Relaxed structures: In2AlNSb2

Hydrostatic pressure was applied to In2AlNSb2. The atoms and the lattice relaxed at each pressure.

In2AlNSb2 (P3m1), relaxed in LDA (VASP):
{"group": "P3m1", "cell": {"a": 4.094, "c": 10.306}, "sites": [["Al", "1a", 0, 0, 0.0541], ["In", "1b", "1/3", "2/3", 0.6826], ["In", "1c", "2/3", "1/3", 0.2789], ["N", "1a", 0, 0, 0.2338], ["Sb", "1b", "1/3", "2/3", 0.9477], ["Sb", "1c", "2/3", "1/3", 0.5529]]}

In2AlNSb2 (P3m1), relaxed in r2SCAN+rVV10 (VASP):
{"group": "P3m1", "cell": {"a": 4.15, "c": 10.342}, "sites": [["Al", "1a", 0, 0, 0.0526], ["In", "1b", "1/3", "2/3", 0.6819], ["In", "1c", "2/3", "1/3", 0.28], ["N", "1a", 0, 0, 0.2321], ["Sb", "1b", "1/3", "2/3", 0.9491], ["Sb", "1c", "2/3", "1/3", 0.5543]]}

In2AlNSb2 (P3m1), relaxed in r2SCAN-L (VASP):
{"group": "P3m1", "cell": {"a": 4.175, "c": 10.38}, "sites": [["Al", "1a", 0, 0, 0.0519], ["In", "1b", "1/3", "2/3", 0.6823], ["In", "1c", "2/3", "1/3", 0.2794], ["N", "1a", 0, 0, 0.231], ["Sb", "1b", "1/3", "2/3", 0.9506], ["Sb", "1c", "2/3", "1/3", 0.5548]]}

In2AlNSb2 (P3m1), relaxed in HSE06 (our DFT code):
{"group": "P3m1", "cell": {"a": 4.151, "c": 10.359}, "sites": [["Al", "1a", 0, 0, 0.0529], ["In", "1b", "1/3", "2/3", 0.6821], ["In", "1c", "2/3", "1/3", 0.2793], ["N", "1a", 0, 0, 0.232], ["Sb", "1b", "1/3", "2/3", 0.9494], ["Sb", "1c", "2/3", "1/3", 0.5544]]}

In2AlNSb2 (P3m1), relaxed in HSE12s (our DFT code):
{"group": "P3m1", "cell": {"a": 4.142, "c": 10.341}, "sites": [["Al", "1a", 0, 0, 0.0533], ["In", "1b", "1/3", "2/3", 0.6821], ["In", "1c", "2/3", "1/3", 0.2793], ["N", "1a", 0, 0, 0.2319], ["Sb", "1b", "1/3", "2/3", 0.9494], ["Sb", "1c", "2/3", "1/3", 0.5541]]}

In2AlNSb2 (P3m1), at 2 GPa, relaxed in r2SCAN (our DFT code):
{"group": "P3m1", "cell": {"a": 4.113, "c": 10.283}, "sites": [["Al", "1a", 0, 0, 0.0529], ["In", "1b", "1/3", "2/3", 0.6822], ["In", "1c", "2/3", "1/3", 0.2796], ["N", "1a", 0, 0, 0.2329], ["Sb", "1b", "1/3", "2/3", 0.949], ["Sb", "1c", "2/3", "1/3", 0.5534]]}

In2AlNSb2 (P3m1), at 2 GPa, relaxed in LDA (VASP):
{"group": "P3m1", "cell": {"a": 4.041, "c": 10.248}, "sites": [["Al", "1a", 0, 0, 0.0549], ["In", "1b", "1/3", "2/3", 0.6833], ["In", "1c", "2/3", "1/3", 0.2784], ["N", "1a", 0, 0, 0.2351], ["Sb", "1b", "1/3", "2/3", 0.9472], ["Sb", "1c", "2/3", "1/3", 0.5511]]}

In2AlNSb2 (P3m1), at 2 GPa, relaxed in r2SCAN+rVV10 (VASP):
{"group": "P3m1", "cell": {"a": 4.098, "c": 10.274}, "sites": [["Al", "1a", 0, 0, 0.0532], ["In", "1b", "1/3", "2/3", 0.6825], ["In", "1c", "2/3", "1/3", 0.2795], ["N", "1a", 0, 0, 0.2333], ["Sb", "1b", "1/3", "2/3", 0.9486], ["Sb", "1c", "2/3", "1/3", 0.5528]]}

In2AlNSb2 (P3m1), at 2 GPa, relaxed in r2SCAN-L (VASP):
{"group": "P3m1", "cell": {"a": 4.121, "c": 10.307}, "sites": [["Al", "1a", 0, 0, 0.0524], ["In", "1b", "1/3", "2/3", 0.6828], ["In", "1c", "2/3", "1/3", 0.2791], ["N", "1a", 0, 0, 0.2323], ["Sb", "1b", "1/3", "2/3", 0.9501], ["Sb", "1c", "2/3", "1/3", 0.5532]]}

In2AlNSb2 (P3m1), at 2 GPa, relaxed in HSE06 (our DFT code):
{"group": "P3m1", "cell": {"a": 4.098, "c": 10.285}, "sites": [["Al", "1a", 0, 0, 0.0534], ["In", "1b", "1/3", "2/3", 0.6826], ["In", "1c", "2/3", "1/3", 0.2791], ["N", "1a", 0, 0, 0.2332], ["Sb", "1b", "1/3", "2/3", 0.9488], ["Sb", "1c", "2/3", "1/3", 0.5529]]}

In2AlNSb2 (P3m1), at 2 GPa, relaxed in HSE12s (our DFT code):
{"group": "P3m1", "cell": {"a": 4.091, "c": 10.269}, "sites": [["Al", "1a", 0, 0, 0.0538], ["In", "1b", "1/3", "2/3", 0.6825], ["In", "1c", "2/3", "1/3", 0.279], ["N", "1a", 0, 0, 0.2331], ["Sb", "1b", "1/3", "2/3", 0.9489], ["Sb", "1c", "2/3", "1/3", 0.5527]]}

In2AlNSb2 (P3m1), at 4 GPa, relaxed in r2SCAN (our DFT code):
{"group": "P3m1", "cell": {"a": 4.066, "c": 10.224}, "sites": [["Al", "1a", 0, 0, 0.0535], ["In", "1b", "1/3", "2/3", 0.6828], ["In", "1c", "2/3", "1/3", 0.2792], ["N", "1a", 0, 0, 0.234], ["Sb", "1b", "1/3", "2/3", 0.9485], ["Sb", "1c", "2/3", "1/3", 0.552]]}

In2AlNSb2 (P3m1), at 4 GPa, relaxed in PBEsol (our DFT code):
{"group": "P3m1", "cell": {"a": 4.018, "c": 10.273}, "sites": [["Al", "1a", 0, 0, 0.0557], ["In", "1b", "1/3", "2/3", 0.6848], ["In", "1c", "2/3", "1/3", 0.2768], ["N", "1a", 0, 0, 0.2358], ["Sb", "1b", "1/3", "2/3", 0.9476], ["Sb", "1c", "2/3", "1/3", 0.5493]]}

In2AlNSb2 (P3m1), at 4 GPa, relaxed in LDA (VASP):
{"group": "P3m1", "cell": {"a": 3.993, "c": 10.201}, "sites": [["Al", "1a", 0, 0, 0.0558], ["In", "1b", "1/3", "2/3", 0.684], ["In", "1c", "2/3", "1/3", 0.2778], ["N", "1a", 0, 0, 0.2362], ["Sb", "1b", "1/3", "2/3", 0.9467], ["Sb", "1c", "2/3", "1/3", 0.5494]]}

In2AlNSb2 (P3m1), at 4 GPa, relaxed in r2SCAN+rVV10 (VASP):
{"group": "P3m1", "cell": {"a": 4.052, "c": 10.222}, "sites": [["Al", "1a", 0, 0, 0.0539], ["In", "1b", "1/3", "2/3", 0.6831], ["In", "1c", "2/3", "1/3", 0.2791], ["N", "1a", 0, 0, 0.2344], ["Sb", "1b", "1/3", "2/3", 0.9481], ["Sb", "1c", "2/3", "1/3", 0.5514]]}

In2AlNSb2 (P3m1), at 4 GPa, relaxed in r2SCAN-L (VASP):
{"group": "P3m1", "cell": {"a": 4.07, "c": 10.252}, "sites": [["Al", "1a", 0, 0, 0.0531], ["In", "1b", "1/3", "2/3", 0.6835], ["In", "1c", "2/3", "1/3", 0.2788], ["N", "1a", 0, 0, 0.2335], ["Sb", "1b", "1/3", "2/3", 0.9494], ["Sb", "1c", "2/3", "1/3", 0.5517]]}

In2AlNSb2 (P3m1), at 4 GPa, relaxed in HSE06 (our DFT code):
{"group": "P3m1", "cell": {"a": 4.052, "c": 10.223}, "sites": [["Al", "1a", 0, 0, 0.0539], ["In", "1b", "1/3", "2/3", 0.683], ["In", "1c", "2/3", "1/3", 0.2789], ["N", "1a", 0, 0, 0.2342], ["Sb", "1b", "1/3", "2/3", 0.9484], ["Sb", "1c", "2/3", "1/3", 0.5516]]}

In2AlNSb2 (P3m1), at 4 GPa, relaxed in HSE12s (our DFT code):
{"group": "P3m1", "cell": {"a": 4.046, "c": 10.209}, "sites": [["Al", "1a", 0, 0, 0.0543], ["In", "1b", "1/3", "2/3", 0.6829], ["In", "1c", "2/3", "1/3", 0.2789], ["N", "1a", 0, 0, 0.2341], ["Sb", "1b", "1/3", "2/3", 0.9484], ["Sb", "1c", "2/3", "1/3", 0.5515]]}

In2AlNSb2 (P3m1), at 6 GPa, relaxed in r2SCAN (our DFT code):
{"group": "P3m1", "cell": {"a": 4.023, "c": 10.174}, "sites": [["Al", "1a", 0, 0, 0.054], ["In", "1b", "1/3", "2/3", 0.6834], ["In", "1c", "2/3", "1/3", 0.2789], ["N", "1a", 0, 0, 0.2349], ["Sb", "1b", "1/3", "2/3", 0.9481], ["Sb", "1c", "2/3", "1/3", 0.5507]]}

In2AlNSb2 (P3m1), at 6 GPa, relaxed in PBEsol (our DFT code):
{"group": "P3m1", "cell": {"a": 3.972, "c": 10.232}, "sites": [["Al", "1a", 0, 0, 0.0565], ["In", "1b", "1/3", "2/3", 0.6854], ["In", "1c", "2/3", "1/3", 0.2764], ["N", "1a", 0, 0, 0.2368], ["Sb", "1b", "1/3", "2/3", 0.947], ["Sb", "1c", "2/3", "1/3", 0.5477]]}

In2AlNSb2 (P3m1), at 6 GPa, relaxed in LDA (VASP):
{"group": "P3m1", "cell": {"a": 3.949, "c": 10.162}, "sites": [["Al", "1a", 0, 0, 0.0567], ["In", "1b", "1/3", "2/3", 0.6847], ["In", "1c", "2/3", "1/3", 0.2773], ["N", "1a", 0, 0, 0.2372], ["Sb", "1b", "1/3", "2/3", 0.9462], ["Sb", "1c", "2/3", "1/3", 0.5479]]}

In2AlNSb2 (P3m1), at 6 GPa, relaxed in r2SCAN+rVV10 (VASP):
{"group": "P3m1", "cell": {"a": 4.009, "c": 10.175}, "sites": [["Al", "1a", 0, 0, 0.0546], ["In", "1b", "1/3", "2/3", 0.6836], ["In", "1c", "2/3", "1/3", 0.2788], ["N", "1a", 0, 0, 0.2353], ["Sb", "1b", "1/3", "2/3", 0.9476], ["Sb", "1c", "2/3", "1/3", 0.5501]]}

In2AlNSb2 (P3m1), at 6 GPa, relaxed in r2SCAN-L (VASP):
{"group": "P3m1", "cell": {"a": 4.024, "c": 10.205}, "sites": [["Al", "1a", 0, 0, 0.0539], ["In", "1b", "1/3", "2/3", 0.6841], ["In", "1c", "2/3", "1/3", 0.2784], ["N", "1a", 0, 0, 0.2345], ["Sb", "1b", "1/3", "2/3", 0.9489], ["Sb", "1c", "2/3", "1/3", 0.5502]]}

In2AlNSb2 (P3m1), at 6 GPa, relaxed in HSE06 (our DFT code):
{"group": "P3m1", "cell": {"a": 4.011, "c": 10.171}, "sites": [["Al", "1a", 0, 0, 0.0543], ["In", "1b", "1/3", "2/3", 0.6834], ["In", "1c", "2/3", "1/3", 0.2788], ["N", "1a", 0, 0, 0.2351], ["Sb", "1b", "1/3", "2/3", 0.9479], ["Sb", "1c", "2/3", "1/3", 0.5505]]}

In2AlNSb2 (P3m1), at 6 GPa, relaxed in HSE12s (our DFT code):
{"group": "P3m1", "cell": {"a": 4.006, "c": 10.159}, "sites": [["Al", "1a", 0, 0, 0.0547], ["In", "1b", "1/3", "2/3", 0.6833], ["In", "1c", "2/3", "1/3", 0.2787], ["N", "1a", 0, 0, 0.2349], ["Sb", "1b", "1/3", "2/3", 0.948], ["Sb", "1c", "2/3", "1/3", 0.5504]]}
